Relaxed structures: WMoSeTe3

In WMoSeTe3, every Mo atom was replaced by V or Ta. Each began in the structure of WMoSeTe3, and the atoms and the lattice relaxed within its symmetry.

WVSeTe3 (P3m1), held on the lattice of WMoSeTe3, spin-polarized, relaxed in rev-vdW-DF2 (VASP):
{"group": "P3m1", "cell": {"a": 3.478, "c": 13.812}, "sites": [["Se", "1a", 0, 0, 0.1271], ["Te", "1a", 0, 0, 0.3673], ["Te", "1c", "2/3", "1/3", 0.6231], ["Te", "1c", "2/3", "1/3", 0.8909], ["V", "1c", "2/3", "1/3", 0.2344], ["W", "1a", 0, 0, 0.7572]]}
